RuBiO4 (P21/c)

The starting structure is a calculated one from the Alexandria database (agm005799966).

We optimised the atoms and lattice with plane-wave PBEsol, keeping the symmetry. We then ran the hybrid HSE06 on the result. For comparison we relaxed it with the machine-learned potential MACE-MPA-0.

Computing times, on virtual CPUs of a shared AMD EPYC server
Method | k-points | One run
PBEsol | 5×6×5 | 2.3 min on 1 CPU
r2SCAN | 5×6×5 | 59 s on 2 CPUs
HSE06 | 5×6×5 | 2.9 min on 12 CPUs
MACE-MPA-0 | n/a | under 1 s on 1 CPU
PBEsol+DMFT (w2dynamics) | 6×6×6 | not given
One run is the wall time to compute the 24-atom cell from scratch, at fixed geometry with those k-points, plus any analysis of its bands, orbitals and charges, which differs between methods. DMFT's k-points and times are for primitive cells, which can have fewer atoms, and one run covers its bands and all the iterations of its loop.

HSE06 tends to make a metal's bands too wide and its moments too large, so a GGA is often nearer to measurement. The density of states is a broadened average over interpolated bands, and can be 20% or more from the value at the Fermi level itself.

data_RuBiO4
_symmetry_space_group_name_H-M 'P21/c'
_symmetry_Int_Tables_number 14
_cell_length_a 7.488
_cell_length_b 5.392
_cell_length_c 7.444
_cell_angle_alpha 90
_cell_angle_beta 100.86
_cell_angle_gamma 90
loop_
_atom_site_label
_atom_site_fract_x
_atom_site_fract_y
_atom_site_fract_z
O1 0.1145 0.5277 0.1763
O2 0.1798 0.0029 0.1306
O3 0.6649 0.3529 0.0502
O4 0.443 0.4165 0.2998
Ru1 0.6599 0.2335 0.2959
Bi1 0.1602 0.2181 0.3937

At 0 K, PBEsol finds it unstable against strain.

Method | Formation energy (eV/atom) | Volume per atom (Å³) | Density of states within 0.4 eV of E_F (states/eV per atom) | Highest phonon at Γ (cm⁻¹)
PBEsol | −1.123 | 12.30 | 0.60 | 673
HSE06 | n/a | n/a | 0.38 | n/a
MACE-MPA-0 | −1.223 | 13.00 | n/a | 600

It has no band gap in PBEsol, and the states at the Fermi level are mainly Ru d and O p. It has none in HSE06 either. Dynamical mean-field theory (PBEsol+DMFT in w2dynamics; U = 4.8 eV and J = 0.62 eV on Ru d; a static U of 8 eV on O p) describes the paramagnet at 600 K. Such results depend on U and J, and some true Mott insulators stay metals. The paramagnet is a metal whose quasiparticles are damped, so its mass enhancement is rough. It has a mass enhancement of 2.2 and unscreened d moments of up to 1.1 μB.